Relaxed structures: LiCo2

The amount of Ni in LiCo2 was varied, by putting it in place of one Co atom (site 1 of 2) in cells of 36 and 12 atoms. In each cell the atoms and the lattice relaxed.

LiCo2 (P63/mmc), spin-polarized, relaxed in PBE (VASP):
{"group": "P6_3/mmc", "cell": {"a": 4.741, "c": 7.655}, "sites": [["Co", "2a", 0, 0, 0], ["Co", "6h", 0.1711, 0.3422, 0.75], ["Li", "4f", "1/3", "2/3", 0.0645]]}

Ni substituting for Co (site 1 of 2) in LiCo2 (P63/mmc), 4.17% Ni, spin-polarized, relaxed in PBEsol (our DFT code):
{"group": "P-31m", "cell": {"a": 8.068, "c": 7.582}, "sites": [["Co", "1b", 0, 0, 0.5], ["Co", "2c", "1/3", "2/3", 0], ["Co", "2d", "1/3", "2/3", 0.5], ["Co", "6k", 0, 0.1706, 0.7473], ["Co", "12l", 0.1625, 0.4953, 0.7501], ["Li", "6k", 0, 0.3318, 0.0645], ["Li", "6k", 0, 0.3338, 0.4351], ["Ni", "1a", 0, 0, 0]]}

Ni substituting for Co (site 1 of 2) in LiCo2 (P63/mmc), 12.5% Ni, spin-polarized, relaxed in PBEsol (our DFT code):
{"group": "P-3m1", "cell": {"a": 4.637, "c": 7.65}, "sites": [["Co", "1b", 0, 0, 0.5], ["Co", "6i", 0.1706, 0.3413, 0.7476], ["Li", "2d", "1/3", "2/3", 0.0633], ["Li", "2d", "1/3", "2/3", 0.4357], ["Ni", "1a", 0, 0, 0]]}

Ni substituting for Co (site 1 of 2) in LiCo2 (P63/mmc), 12.5% Ni, spin-polarized, relaxed in PBE (VASP):
{"group": "P-3m1", "cell": {"a": 4.709, "c": 7.767}, "sites": [["Co", "1b", 0, 0, 0.5], ["Co", "6i", 0.1706, 0.3412, 0.7473], ["Li", "2d", "1/3", "2/3", 0.0627], ["Li", "2d", "1/3", "2/3", 0.4361], ["Ni", "1a", 0, 0, 0]]}
